Relaxed structures: Co2Ge3

In Co2Ge3, every Co atom was replaced by Ni, Ru or Ir. Each began in the structure of Co2Ge3, and the atoms and the lattice relaxed within its symmetry.

Co2Ge3 (C2/c), relaxed in PBEsol (GPAW):
{"group": "C2/c", "cell": {"a": 10.626, "b": 4.936, "c": 6.608, "beta": 123.61}, "sites": [["Co", "8f", 0.0653, 0.2386, 0.493], ["Ge", "4e", 0, 0.3731, 0.75], ["Ge", "8f", 0.187, 0.1027, 0.2823]]}

Ni2Ge3 (C2/c), relaxed in PBEsol (GPAW):
{"group": "C2/c", "cell": {"a": 10.339, "b": 5.63, "c": 6.145, "beta": 122.82}, "sites": [["Ge", "4e", 0, 0.4172, 0.75], ["Ge", "8f", 0.1946, 0.1038, 0.2691], ["Ni", "8f", 0.0691, 0.2125, 0.4937]]}

Ru2Ge3 (started in C2/c), relaxed in PBEsol (GPAW) (doubtful: it relaxed to a cell whose proportions differ from the given one's by over 8%):
{"group": "R-3c", "cell": {"a": 5.544, "c": 18.793}, "sites": [["Ge", "18e", 0, 0.3568, 0.25], ["Ru", "12c", 0, 0, 0.1685]]}

Ir2Ge3 (C2/c), relaxed in PBEsol (GPAW):
{"group": "C2/c", "cell": {"a": 11.218, "b": 5.453, "c": 6.894, "beta": 124.49}, "sites": [["Ge", "4e", 0, 0.3869, 0.75], ["Ge", "8f", 0.1863, 0.0938, 0.2888], ["Ir", "8f", 0.0694, 0.238, 0.5022]]}

Ir2Ge3 (C2/c), held on the lattice of Co2Ge3, relaxed in r2SCAN (VASP):
{"group": "C2/c", "cell": {"a": 10.639, "b": 5.024, "c": 6.584, "beta": 123.79}, "sites": [["Ge", "4e", 0, 0.3678, 0.75], ["Ge", "8f", 0.195, 0.0656, 0.3122], ["Ir", "8f", 0.0672, 0.2376, 0.4938]]}

Ir2Ge3 (C2/c), held on the lattice of Co2Ge3, relaxed in PBEsol (GPAW):
{"group": "C2/c", "cell": {"a": 10.626, "b": 4.937, "c": 6.608, "beta": 123.61}, "sites": [["Ge", "4e", 0, 0.3588, 0.75], ["Ge", "8f", 0.2098, 0.0147, 0.3506], ["Ir", "8f", 0.0646, 0.231, 0.4847]]}
